Relaxed structures: Ga2AlN3

The amount of C in Ga2AlN3 was varied, by putting it in place of one N atom (site 4 of 6) in cells of 24 and 12 atoms. In each cell the atoms and the lattice relaxed.

C substituting for N (site 4 of 6) in Ga2AlN3 (Cm), 8.33% C, spin-polarized, relaxed in PBEsol (VASP):
24
Lattice="-0.0028 3.1496 5.1401 0.0018 3.1523 -5.1417 -8.2842 1.5768 0.0034" pbc="T T T"
N -6.456 4.729 -4.439
Ga -3.641 3.146 -2.559
Al -0.894 4.722 -2.569
Al -6.46 4.728 -2.537
N -7.392 3.162 -1.966
N -1.781 3.165 -1.964
N -7.383 6.295 -1.965
N -4.64 4.727 -1.936
Ga -4.633 1.575 0.017
Ga -7.372 3.144 0
Ga -1.829 3.152 -0.005
Ga -4.623 4.726 0.025
Ga -7.375 6.311 0.001
Ga -1.831 6.301 -0.008
N -3.665 3.147 0.628
N -3.665 6.306 0.626
N -0.917 1.575 0.668
N -6.463 4.728 0.657
N -0.92 4.728 0.675
Ga -3.639 3.157 2.585
Al -6.508 4.729 2.575
Al -0.912 4.731 2.579
N -1.773 3.137 3.174
C -4.651 4.726 3.188

C substituting for N (site 4 of 6) in Ga2AlN3 (Cm), 16.7% C, relaxed in PBEsol (VASP):
12
Lattice="0 -3.1186 0 -0.0037 0 5.1939 -8.3634 -1.5593 0.006" pbc="T T T"
Ga -4.676 -1.559 0.045
N -3.674 -3.119 0.649
N -6.53 -1.559 0.696
N -0.919 -1.559 0.677
Ga -3.624 -3.119 2.585
Al -6.581 -1.559 2.604
Al -0.908 -1.559 2.587
N -7.488 -3.119 3.215
N -1.783 -3.119 3.211
C -4.719 -1.559 3.268
Ga -7.451 -3.119 5.186
Ga -1.85 -3.119 5.176
